Relaxed structures: Hf2Zr2C3N

Biaxial strain was applied to Hf2Zr2C3N in the (0001) plane. Positive strain is tensile. Indices refer to the conventional cell of the ordered crystal (R-3m). The atoms and the rest of the lattice relaxed, so that the only stress is the imposed one.

Hf2Zr2C3N (R-3m), relaxed in PBE (SIESTA):
{"group": "R-3m", "cell": {"a": 3.299, "c": 32.312}, "sites": [["C", "3b", 0, 0, 0.5], ["C", "6c", 0, 0, 0.2527], ["Hf", "6c", 0, 0, 0.376], ["N", "3a", 0, 0, 0], ["Zr", "6c", 0, 0, 0.1252]]}

Hf2Zr2C3N (R-3m), -1.2% biaxial strain in the (0001) plane, relaxed in PBEsol (VASP):
{"group": "R-3m", "cell": {"a": 3.226, "c": 32.161}, "sites": [["C", "3b", 0, 0, 0.5], ["C", "6c", 0, 0, 0.2528], ["Hf", "6c", 0, 0, 0.3755], ["N", "3a", 0, 0, 0], ["Zr", "6c", 0, 0, 0.125]]}

Hf2Zr2C3N (R-3m), -1.2% biaxial strain in the (0001) plane, relaxed in PBE (SIESTA):
{"group": "R-3m", "cell": {"a": 3.259, "c": 32.51}, "sites": [["C", "3b", 0, 0, 0.5], ["C", "6c", 0, 0, 0.2526], ["Hf", "6c", 0, 0, 0.376], ["N", "3a", 0, 0, 0], ["Zr", "6c", 0, 0, 0.1252]]}

Hf2Zr2C3N (R-3m), -2.4% biaxial strain in the (0001) plane, relaxed in PBEsol (VASP):
{"group": "R-3m", "cell": {"a": 3.187, "c": 32.378}, "sites": [["C", "3b", 0, 0, 0.5], ["C", "6c", 0, 0, 0.2527], ["Hf", "6c", 0, 0, 0.3754], ["N", "3a", 0, 0, 0], ["Zr", "6c", 0, 0, 0.1249]]}

Hf2Zr2C3N (R-3m), -2.4% biaxial strain in the (0001) plane, relaxed in PBE (SIESTA):
{"group": "R-3m", "cell": {"a": 3.22, "c": 32.713}, "sites": [["C", "3b", 0, 0, 0.5], ["C", "6c", 0, 0, 0.2525], ["Hf", "6c", 0, 0, 0.3759], ["N", "3a", 0, 0, 0], ["Zr", "6c", 0, 0, 0.1252]]}

Hf2Zr2C3N (R-3m), -3.6% biaxial strain in the (0001) plane, relaxed in PBEsol (VASP):
{"group": "R-3m", "cell": {"a": 3.148, "c": 32.604}, "sites": [["C", "3b", 0, 0, 0.5], ["C", "6c", 0, 0, 0.2526], ["Hf", "6c", 0, 0, 0.3754], ["N", "3a", 0, 0, 0], ["Zr", "6c", 0, 0, 0.1249]]}

Hf2Zr2C3N (R-3m), -3.6% biaxial strain in the (0001) plane, relaxed in PBE (SIESTA):
{"group": "R-3m", "cell": {"a": 3.18, "c": 32.92}, "sites": [["C", "3b", 0, 0, 0.5], ["C", "6c", 0, 0, 0.2524], ["Hf", "6c", 0, 0, 0.3758], ["N", "3a", 0, 0, 0], ["Zr", "6c", 0, 0, 0.1251]]}

Hf2Zr2C3N (R-3m), -3.6% biaxial strain in the (0001) plane, other dimensions held, relaxed in PBEsol (VASP):
{"group": "R-3m", "cell": {"a": 3.148, "c": 31.947}, "sites": [["C", "3b", 0, 0, 0.5], ["C", "6c", 0, 0, 0.2526], ["Hf", "6c", 0, 0, 0.3753], ["N", "3a", 0, 0, 0], ["Zr", "6c", 0, 0, 0.1248]]}

Hf2Zr2C3N (R-3m), -3.6% biaxial strain in the (0001) plane, other dimensions held, relaxed in PBE (SIESTA):
{"group": "R-3m", "cell": {"a": 3.18, "c": 32.318}, "sites": [["C", "3b", 0, 0, 0.5], ["C", "6c", 0, 0, 0.2524], ["Hf", "6c", 0, 0, 0.3757], ["N", "3a", 0, 0, 0], ["Zr", "6c", 0, 0, 0.1251]]}
